Relaxed structures: In3AlP3As

Biaxial strain was applied to In3AlP3As in the (010) plane. Positive strain is tensile. Indices refer to the conventional cell of the ordered crystal (Cm). On the tetragonal axes of the simpler crystal in which Al and In aren't told apart, (010) is of the type {110}. The atoms and the rest of the lattice relaxed, so that the only stress is the imposed one.

In3AlP3As (Cm), -1.2% biaxial strain in the (010) plane, relaxed in r2SCAN:
{"group": "Cm", "cell": {"a": 8.174, "b": 8.328, "c": 7.056, "beta": 125.22}, "sites": [["Al", "2a", 0.0089, 0.5, 0.0064], ["As", "2a", 0.1437, 0, 0.7593], ["In", "2a", 0.4971, 0.5, 0.0045], ["In", "4b", 0.4981, 0.2448, 0.4977], ["P", "2a", 0.1165, 0.5, 0.7599], ["P", "4b", 0.1188, 0.2632, 0.2373]]}

In3AlP3As (Cm), -1.2% biaxial strain in the (010) plane, relaxed in PBEsol:
{"group": "Cm", "cell": {"a": 8.142, "b": 8.3, "c": 7.03, "beta": 125.22}, "sites": [["Al", "2a", 0.0096, 0.5, 0.0071], ["As", "2a", 0.1432, 0, 0.759], ["In", "2a", 0.4969, 0.5, 0.0044], ["In", "4b", 0.498, 0.2446, 0.4976], ["P", "2a", 0.1166, 0.5, 0.7593], ["P", "4b", 0.1188, 0.2625, 0.2375]]}

In3AlP3As (Cm), +1.2% biaxial strain in the (010) plane, relaxed in r2SCAN:
{"group": "Cm", "cell": {"a": 8.373, "b": 8.196, "c": 7.228, "beta": 125.22}, "sites": [["Al", "2a", 0.492, 0, 0.9959], ["As", "2a", 0.3547, 0.5, 0.2372], ["In", "2a", 0.0051, 0, 0.9994], ["In", "4b", 0.0034, 0.2549, 0.5056], ["P", "2a", 0.3824, 0, 0.2376], ["P", "4b", 0.3795, 0.2369, 0.7593]]}

In3AlP3As (Cm), +1.2% biaxial strain in the (010) plane, relaxed in PBEsol:
{"group": "Cm", "cell": {"a": 8.34, "b": 8.161, "c": 7.201, "beta": 125.22}, "sites": [["Al", "2a", 0.4916, 0, 0.9957], ["As", "2a", 0.3552, 0.5, 0.2373], ["In", "2a", 0.0053, 0, 0.9994], ["In", "4b", 0.0036, 0.2551, 0.5059], ["P", "2a", 0.3821, 0, 0.238], ["P", "4b", 0.3793, 0.2375, 0.7588]]}

In3AlP3As (Cm), +2.4% biaxial strain in the (010) plane, relaxed in r2SCAN:
{"group": "Cm", "cell": {"a": 8.472, "b": 8.139, "c": 7.313, "beta": 125.22}, "sites": [["Al", "2a", 0.4923, 0, 0.9967], ["As", "2a", 0.354, 0.5, 0.2359], ["In", "2a", 0.006, 0, 0.001], ["In", "4b", 0.004, 0.2548, 0.5069], ["P", "2a", 0.382, 0, 0.2366], ["P", "4b", 0.3788, 0.237, 0.7581]]}

In3AlP3As (Cm), +2.4% biaxial strain in the (010) plane, relaxed in PBEsol:
{"group": "Cm", "cell": {"a": 8.439, "b": 8.101, "c": 7.286, "beta": 125.22}, "sites": [["Al", "2a", 0.492, 0, 0.9968], ["As", "2a", 0.3546, 0.5, 0.2359], ["In", "2a", 0.0062, 0, 0.0009], ["In", "4b", 0.0042, 0.255, 0.5073], ["P", "2a", 0.3815, 0, 0.237], ["P", "4b", 0.3786, 0.2375, 0.7574]]}

In3AlP3As (Cm), +2.4% biaxial strain in the (010) plane, other dimensions held, relaxed in r2SCAN:
{"group": "Cm", "cell": {"a": 8.472, "b": 8.259, "c": 7.313, "beta": 125.22}, "sites": [["Al", "2a", 0.4921, 0, 0.996], ["As", "2a", 0.3548, 0.5, 0.2372], ["In", "2a", 0.0051, 0, 0.9996], ["In", "4b", 0.0034, 0.2548, 0.5057], ["P", "2a", 0.3824, 0, 0.2376], ["P", "4b", 0.3794, 0.2369, 0.7591]]}

In3AlP3As (Cm), +2.4% biaxial strain in the (010) plane, other dimensions held, relaxed in PBEsol:
{"group": "Cm", "cell": {"a": 8.439, "b": 8.227, "c": 7.286, "beta": 125.22}, "sites": [["Al", "2a", 0.4917, 0, 0.9959], ["As", "2a", 0.3554, 0.5, 0.2374], ["In", "2a", 0.0054, 0, 0.9995], ["In", "4b", 0.0036, 0.255, 0.506], ["P", "2a", 0.382, 0, 0.238], ["P", "4b", 0.3792, 0.2375, 0.7586]]}
